Relaxed structures: Ge2As2STe4

Biaxial strain was applied to Ge2As2STe4 in the (0001) plane. Positive strain is tensile. Indices refer to the conventional cell of the ordered crystal (R3m). The atoms and the rest of the lattice relaxed, so that the only stress is the imposed one.

Ge2As2STe4 (R3m), relaxed in LDA (CP2K):
{"group": "R3m", "cell": {"a": 3.972, "c": 49.944}, "sites": [["As", "3a", 0, 0, 0.0978], ["As", "3a", 0, 0, 0.6907], ["Ge", "3a", 0, 0, 0.5065], ["Ge", "3a", 0, 0, 0.9141], ["S", "3a", 0, 0, 0.6019], ["Te", "3a", 0, 0, 0.2037], ["Te", "3a", 0, 0, 0.3954], ["Te", "3a", 0, 0, 0.7977], ["Te", "3a", 0, 0, 0.9922]]}

Ge2As2STe4 (R3m), -1% biaxial strain in the (0001) plane, relaxed in rev-vdW-DF2 (VASP):
{"group": "R3m", "cell": {"a": 3.99, "c": 51.699}, "sites": [["As", "3a", 0, 0, 0.0974], ["As", "3a", 0, 0, 0.6909], ["Ge", "3a", 0, 0, 0.5064], ["Ge", "3a", 0, 0, 0.9146], ["S", "3a", 0, 0, 0.6025], ["Te", "3a", 0, 0, 0.2032], ["Te", "3a", 0, 0, 0.3953], ["Te", "3a", 0, 0, 0.7967], ["Te", "3a", 0, 0, 0.993]]}

Ge2As2STe4 (R3m), -1% biaxial strain in the (0001) plane, relaxed in LDA (CP2K):
{"group": "R3m", "cell": {"a": 3.933, "c": 50.381}, "sites": [["As", "3a", 0, 0, 0.0978], ["As", "3a", 0, 0, 0.6907], ["Ge", "3a", 0, 0, 0.5066], ["Ge", "3a", 0, 0, 0.914], ["S", "3a", 0, 0, 0.602], ["Te", "3a", 0, 0, 0.2038], ["Te", "3a", 0, 0, 0.3953], ["Te", "3a", 0, 0, 0.7977], ["Te", "3a", 0, 0, 0.9922]]}

Ge2As2STe4 (R3m), +1% biaxial strain in the (0001) plane, relaxed in rev-vdW-DF2 (VASP):
{"group": "R3m", "cell": {"a": 4.071, "c": 50.719}, "sites": [["As", "3a", 0, 0, 0.0975], ["As", "3a", 0, 0, 0.6908], ["Ge", "3a", 0, 0, 0.5063], ["Ge", "3a", 0, 0, 0.9148], ["S", "3a", 0, 0, 0.6024], ["Te", "3a", 0, 0, 0.2032], ["Te", "3a", 0, 0, 0.3954], ["Te", "3a", 0, 0, 0.7968], ["Te", "3a", 0, 0, 0.9929]]}

Ge2As2STe4 (R3m), +1% biaxial strain in the (0001) plane, relaxed in LDA (CP2K):
{"group": "R3m", "cell": {"a": 4.012, "c": 49.493}, "sites": [["As", "3a", 0, 0, 0.3093], ["As", "3a", 0, 0, 0.9021], ["Ge", "3a", 0, 0, 0.0858], ["Ge", "3a", 0, 0, 0.4935], ["S", "3a", 0, 0, 0.3982], ["Te", "3a", 0, 0, 0.0079], ["Te", "3a", 0, 0, 0.2022], ["Te", "3a", 0, 0, 0.6046], ["Te", "3a", 0, 0, 0.7963]]}

Ge2As2STe4 (R3m), +2% biaxial strain in the (0001) plane, relaxed in rev-vdW-DF2 (VASP):
{"group": "R3m", "cell": {"a": 4.111, "c": 50.224}, "sites": [["As", "3a", 0, 0, 0.3093], ["As", "3a", 0, 0, 0.9025], ["Ge", "3a", 0, 0, 0.0851], ["Ge", "3a", 0, 0, 0.4937], ["S", "3a", 0, 0, 0.3977], ["Te", "3a", 0, 0, 0.0072], ["Te", "3a", 0, 0, 0.2032], ["Te", "3a", 0, 0, 0.6046], ["Te", "3a", 0, 0, 0.7968]]}

Ge2As2STe4 (R3m), +2% biaxial strain in the (0001) plane, relaxed in LDA (CP2K):
{"group": "R3m", "cell": {"a": 4.052, "c": 49.043}, "sites": [["As", "3a", 0, 0, 0.3094], ["As", "3a", 0, 0, 0.9022], ["Ge", "3a", 0, 0, 0.0856], ["Ge", "3a", 0, 0, 0.4935], ["S", "3a", 0, 0, 0.3981], ["Te", "3a", 0, 0, 0.0079], ["Te", "3a", 0, 0, 0.2023], ["Te", "3a", 0, 0, 0.6046], ["Te", "3a", 0, 0, 0.7963]]}

Ge2As2STe4 (R3m), +2% biaxial strain in the (0001) plane, other dimensions held, relaxed in rev-vdW-DF2 (VASP):
{"group": "R3m", "cell": {"a": 4.111, "c": 51.204}, "sites": [["As", "3a", 0, 0, 0.3085], ["As", "3a", 0, 0, 0.9025], ["Ge", "3a", 0, 0, 0.0852], ["Ge", "3a", 0, 0, 0.4939], ["S", "3a", 0, 0, 0.3981], ["Te", "3a", 0, 0, 0.006], ["Te", "3a", 0, 0, 0.2038], ["Te", "3a", 0, 0, 0.6043], ["Te", "3a", 0, 0, 0.7975]]}

Ge2As2STe4 (R3m), +2% biaxial strain in the (0001) plane, other dimensions held, relaxed in LDA (CP2K):
{"group": "R3m", "cell": {"a": 4.052, "c": 49.951}, "sites": [["As", "3a", 0, 0, 0.3087], ["As", "3a", 0, 0, 0.9022], ["Ge", "3a", 0, 0, 0.0859], ["Ge", "3a", 0, 0, 0.4937], ["S", "3a", 0, 0, 0.3987], ["Te", "3a", 0, 0, 0.0068], ["Te", "3a", 0, 0, 0.2028], ["Te", "3a", 0, 0, 0.6043], ["Te", "3a", 0, 0, 0.7969]]}
